Relaxed structures: Sr2AuN

Films of Sr2AuN with (11-20) faces were cut to different thicknesses. Each has the bulk's composition, and bare surfaces. Indices refer to the conventional cell of the ordered crystal (R3m). The in-plane lattice was held at the bulk's, and all atoms relaxed.

Sr2AuN (R3m), relaxed in PBEsol (Quantum ESPRESSO):
{"group": "R3m", "cell": {"a": 3.807, "c": 22.229}, "sites": [["Au", "3a", 0, 0, 0.4395], ["N", "3a", 0, 0, 0.6058], ["Sr", "3a", 0, 0, 0.0008], ["Sr", "3a", 0, 0, 0.2118]]}

The (11-20) surface of Sr2AuN (R3m), 3.8 Å film, relaxed in r2SCAN (VASP):
8
Lattice="7.8041 -0.0142 0 -1.9081 6.4269 0 0 0 14.9077" pbc="T T F"
Au 3.533 6.005 6.262
Sr 2.465 1.514 6.554
Sr 6.512 4.064 6.554
N 0.586 2.796 7.331
N -0.368 6.009 7.577
Sr 7.466 0.85 8.354
Sr 1.511 4.728 8.354
Au 4.487 2.791 8.645

The (11-20) surface of Sr2AuN (R3m), 3.8 Å film, relaxed in PBEsol (Quantum ESPRESSO):
8
Lattice="7.7289 0.0021 0 -1.8765 6.3204 0 0 0 14.9077" pbc="T T F"
Au 3.511 5.916 6.338
Sr 2.44 1.496 6.543
Sr 6.462 4.012 6.543
N 0.586 2.753 7.336
N -0.352 5.913 7.572
Sr 7.4 0.852 8.365
Sr 1.502 4.656 8.365
Au 4.45 2.755 8.57

The (11-20) surface of Sr2AuN (R3m), 3.8 Å film, relaxed in HSE06 (VASP):
8
Lattice="7.8997 0.017 0 -1.9058 6.4192 0 0 0 14.9077" pbc="T T F"
Au 3.6 6.022 6.211
Sr 2.468 1.528 6.564
Sr 6.642 4.084 6.564
N 0.605 2.797 7.35
N -0.348 6.007 7.558
Sr 7.595 0.874 8.344
Sr 1.515 4.738 8.343
Au 4.552 2.812 8.696

The (11-20) surface of Sr2AuN (R3m), 5.7 Å film, relaxed in r2SCAN (VASP):
12
Lattice="7.8041 -0.0142 0 -1.9081 6.4269 0 0 0 16.8153" pbc="T T F"
Sr 2.212 1.474 6.448
Sr -0.938 3.45 6.525
Au 5.143 0.85 6.829
N -0.276 5.677 6.774
N 0.711 2.486 8.408
Au 4.342 3.24 8.408
Sr 1.507 4.982 8.408
Sr 5.793 6.341 8.408
Au 5.143 0.85 9.986
N -0.276 5.677 10.042
Sr -0.938 3.45 10.29
Sr 2.212 1.474 10.367

The (11-20) surface of Sr2AuN (R3m), 5.7 Å film, relaxed in PBEsol (Quantum ESPRESSO):
12
Lattice="7.7289 0.0021 0 -1.8765 6.3204 0 0 0 16.8153" pbc="T T F"
Sr 2.198 1.462 6.473
Sr -0.924 3.382 6.544
N -0.258 5.581 6.796
Au 5.084 0.859 6.914
N 0.71 2.443 8.408
Au 4.307 3.212 8.408
Sr 1.508 4.897 8.408
Sr 5.754 6.242 8.408
Au 5.084 0.859 9.901
N -0.258 5.581 10.02
Sr 2.198 1.462 10.342
Sr -0.924 3.382 10.271

The (11-20) surface of Sr2AuN (R3m), 7.6 Å film, relaxed in r2SCAN (VASP):
16
Lattice="7.8041 -0.0142 0 -1.9081 6.4269 0 0 0 18.723" pbc="T T F"
Sr 2.252 1.386 6.39
Sr -0.92 3.424 6.444
N -0.269 5.623 6.972
Au 5.015 1.025 7.64
N 0.709 2.429 8.068
Au 4.277 3.632 8.213
Sr 1.454 4.882 8.513
Sr 5.87 6.37 8.556
Sr 2.408 1.668 10.21
Sr 6.824 3.156 10.167
Au 5.231 0.419 10.51
N -0.245 5.643 10.655
Au 4.061 4.239 11.083
N 0.685 2.41 11.751
Sr 0.034 0.21 12.279
Sr 1.298 4.599 12.333

The (11-20) surface of Sr2AuN (R3m), 7.6 Å film, relaxed in PBEsol (Quantum ESPRESSO):
16
Lattice="7.7289 0.0021 0 -1.8765 6.3204 0 0 0 18.723" pbc="T T F"
Sr 2.239 1.353 6.419
Sr -0.879 3.369 6.456
N -0.244 5.524 7.05
Au 4.933 1.029 7.808
N 0.707 2.376 8.06
Au 4.242 3.631 8.122
Sr 1.452 4.787 8.577
Sr 5.82 6.28 8.598
Sr 2.39 1.627 10.146
Sr 6.759 3.12 10.125
Au 5.18 0.471 10.601
N -0.231 5.536 10.663
Au 3.995 4.189 10.915
N 0.694 2.363 11.673
Sr 0.059 0.209 12.267
Sr 1.3 4.513 12.304

The (11-20) surface of Sr2AuN (R3m), 7.6 Å film, relaxed in HSE06 (VASP):
16
Lattice="7.8997 0.017 0 -1.9058 6.4192 0 0 0 18.723" pbc="T T F"
Sr 2.251 1.37 6.384
Sr -0.894 3.441 6.452
N -0.252 5.62 6.995
Au 5.069 1.039 7.586
N 0.731 2.435 8.047
Au 4.36 3.65 8.245
Sr 1.473 4.872 8.51
Sr 5.991 6.418 8.558
Sr 2.426 1.662 10.213
Sr 6.943 3.208 10.165
Au 5.313 0.44 10.478
N -0.222 5.645 10.676
Au 4.116 4.248 11.137
N 0.701 2.411 11.728
Sr 0.059 0.231 12.271
Sr 1.298 4.58 12.339
